Relaxed structures: ScGe2TaO8

In ScGe2TaO8, every Sc atom was replaced by Y, La or Lu. Each began in the structure of ScGe2TaO8, and the atoms and the lattice relaxed within its symmetry.

ScGe2TaO8 (I-4), relaxed in r2SCAN:
{"group": "I-4", "cell": {"a": 4.796, "c": 10.429}, "sites": [["Ge", "2a", 0, 0, 0], ["Ge", "2c", 0, 0.5, 0.25], ["O", "8g", 0.1709, 0.7692, 0.3358], ["O", "8g", 0.1851, 0.2723, 0.9228], ["Sc", "2d", 0, 0.5, 0.75], ["Ta", "2b", 0, 0, 0.5]]}

ScGe2TaO8 (I-4), relaxed in r2SCAN+D3(BJ)-ATM:
{"group": "I-4", "cell": {"a": 4.789, "c": 10.401}, "sites": [["Ge", "2a", 0, 0, 0], ["Ge", "2c", 0, 0.5, 0.25], ["O", "8g", 0.1709, 0.7692, 0.336], ["O", "8g", 0.185, 0.2722, 0.9225], ["Sc", "2d", 0, 0.5, 0.75], ["Ta", "2b", 0, 0, 0.5]]}

YGe2TaO8 (I-4), relaxed in r2SCAN:
{"group": "I-4", "cell": {"a": 4.868, "c": 10.712}, "sites": [["Ge", "2a", 0, 0, 0], ["Ge", "2c", 0, 0.5, 0.25], ["O", "8g", 0.1559, 0.7647, 0.3382], ["O", "8g", 0.1852, 0.2715, 0.9277], ["Ta", "2b", 0, 0, 0.5], ["Y", "2d", 0, 0.5, 0.75]]}

YGe2TaO8 (I-4), relaxed in r2SCAN+D3(BJ)-ATM:
{"group": "I-4", "cell": {"a": 4.861, "c": 10.684}, "sites": [["Ge", "2a", 0, 0, 0], ["Ge", "2c", 0, 0.5, 0.25], ["O", "8g", 0.1561, 0.7647, 0.3384], ["O", "8g", 0.1851, 0.2712, 0.9274], ["Ta", "2b", 0, 0, 0.5], ["Y", "2d", 0, 0.5, 0.75]]}

LaGe2TaO8 (I-4), relaxed in PBEsol:
{"group": "I-4", "cell": {"a": 4.929, "c": 11.077}, "sites": [["Ge", "2a", 0, 0, 0], ["Ge", "2c", 0, 0.5, 0.25], ["La", "2d", 0, 0.5, 0.75], ["O", "8g", 0.1439, 0.7613, 0.3407], ["O", "8g", 0.1884, 0.2718, 0.9334], ["Ta", "2b", 0, 0, 0.5]]}

LaGe2TaO8 (I-4), relaxed in r2SCAN+D3(BJ)-ATM:
{"group": "I-4", "cell": {"a": 4.924, "c": 11.133}, "sites": [["Ge", "2a", 0, 0, 0], ["Ge", "2c", 0, 0.5, 0.25], ["La", "2d", 0, 0.5, 0.75], ["O", "8g", 0.141, 0.7605, 0.3398], ["O", "8g", 0.187, 0.2716, 0.9349], ["Ta", "2b", 0, 0, 0.5]]}

LuGe2TaO8 (I-4), relaxed in PBEsol:
{"group": "I-4", "cell": {"a": 4.846, "c": 10.572}, "sites": [["Ge", "2a", 0, 0, 0], ["Ge", "2c", 0, 0.5, 0.25], ["Lu", "2d", 0, 0.5, 0.75], ["O", "8g", 0.1629, 0.7665, 0.3385], ["O", "8g", 0.1863, 0.2723, 0.9246], ["Ta", "2b", 0, 0, 0.5]]}

LuGe2TaO8 (I-4), relaxed in r2SCAN+D3(BJ)-ATM:
{"group": "I-4", "cell": {"a": 4.84, "c": 10.586}, "sites": [["Ge", "2a", 0, 0, 0], ["Ge", "2c", 0, 0.5, 0.25], ["Lu", "2d", 0, 0.5, 0.75], ["O", "8g", 0.1606, 0.766, 0.3377], ["O", "8g", 0.1846, 0.2718, 0.9257], ["Ta", "2b", 0, 0, 0.5]]}

LuGe2TaO8 (I-4), held on the lattice of ScGe2TaO8, relaxed in r2SCAN:
{"group": "I-4", "cell": {"a": 4.796, "c": 10.429}, "sites": [["Ge", "2a", 0, 0, 0], ["Ge", "2c", 0, 0.5, 0.25], ["Lu", "2d", 0, 0.5, 0.75], ["O", "8g", 0.1618, 0.7655, 0.3388], ["O", "8g", 0.1846, 0.2705, 0.9239], ["Ta", "2b", 0, 0, 0.5]]}

LuGe2TaO8 (I-4), held on the lattice of ScGe2TaO8, relaxed in PBEsol:
{"group": "I-4", "cell": {"a": 4.795, "c": 10.382}, "sites": [["Ge", "2a", 0, 0, 0], ["Ge", "2c", 0, 0.5, 0.25], ["Lu", "2d", 0, 0.5, 0.75], ["O", "8g", 0.1644, 0.7657, 0.3399], ["O", "8g", 0.1865, 0.2704, 0.9224], ["Ta", "2b", 0, 0, 0.5]]}

LuGe2TaO8 (I-4), held on the lattice of ScGe2TaO8, relaxed in r2SCAN+D3(BJ)-ATM:
{"group": "I-4", "cell": {"a": 4.789, "c": 10.401}, "sites": [["Ge", "2a", 0, 0, 0], ["Ge", "2c", 0, 0.5, 0.25], ["Lu", "2d", 0, 0.5, 0.75], ["O", "8g", 0.1619, 0.7655, 0.339], ["O", "8g", 0.1847, 0.2702, 0.9236], ["Ta", "2b", 0, 0, 0.5]]}
